Computed properties of Ta3NbS8 (R3m)

Ta3NbS8 was derived from TaS2 (R3m) by replacing 25% of the Ta by Nb in an ordered pattern.

Method
The geometry is from r2SCAN+D3(BJ) (VASP, 450 eV cutoff) under symmetry constraints. Values from rev-vdW-DF2 (Quantum ESPRESSO) and optPBE-vdW (VASP) follow a separate relaxation.

Computing times, on virtual CPUs of a shared Intel Xeon server
Method | k-points | One run
r2SCAN+D3(BJ) (VASP) | 6×6×6 | not given
r2SCAN+D3(BJ) (GPAW) | 6×6×6 | 3.8 min on 8 CPUs
rev-vdW-DF2 (Quantum ESPRESSO) | 6×6×6 | not given
optPBE-vdW (VASP) | 6×6×6 | not given
r2SCAN+rVV10 (VASP) | 6×6×6 | not given
One run is the wall time to compute the 12-atom cell from scratch, at fixed geometry with those k-points, plus any analysis of its bands, orbitals and charges, which differs between methods.

The formation energy's elemental references include the S8 molecule. optPBE-vdW is a nonlocal van der Waals functional whose exchange was fitted to molecular dimers. The density of states is a broadened average over interpolated bands, and can be 20% or more from the value at the Fermi level itself.

Structure
The crystal is trigonal (R3m). Its primitive cell in POSCAR format:
Ta3NbS8
1.0
3.327 5.7625 0
3.327 -5.7625 0
-3.327 1.9208 -6.0878
S Nb Ta
8 1 3
Direct
0.7486 0.9947 0.7433
0.7486 0.4972 0.7433
0.2462 0.9947 0.7433
0.2511 0.5023 0.7534
0.9199 0.8398 0.2573
0.9199 0.3374 0.2573
0.4157 0.8313 0.247
0.4175 0.3374 0.2573
0 0 0
0.9878 0.4938 0.9998
0.506 0.012 0.9998
0.506 0.4938 0.9998

Properties
Formation energy (eV/atom): r2SCAN+D3(BJ) gives −1.267, rev-vdW-DF2 gives −1.204, optPBE-vdW gives −1.200
Volume per atom (Å³): r2SCAN+D3(BJ) gives 19.45, rev-vdW-DF2 gives 19.37, optPBE-vdW gives 20.36
Density of states within 0.4 eV of E_F (states/eV per atom): r2SCAN+D3(BJ) gives 0.57, rev-vdW-DF2 gives 0.65, optPBE-vdW gives 0.64

It has no band gap in r2SCAN+D3(BJ), and the states at the Fermi level are mainly Ta d and Nb d.

Stability
Its r2SCAN+D3(BJ) energy of mixing from TaS2 and NbS2 in the R3m structure is −5 meV/atom.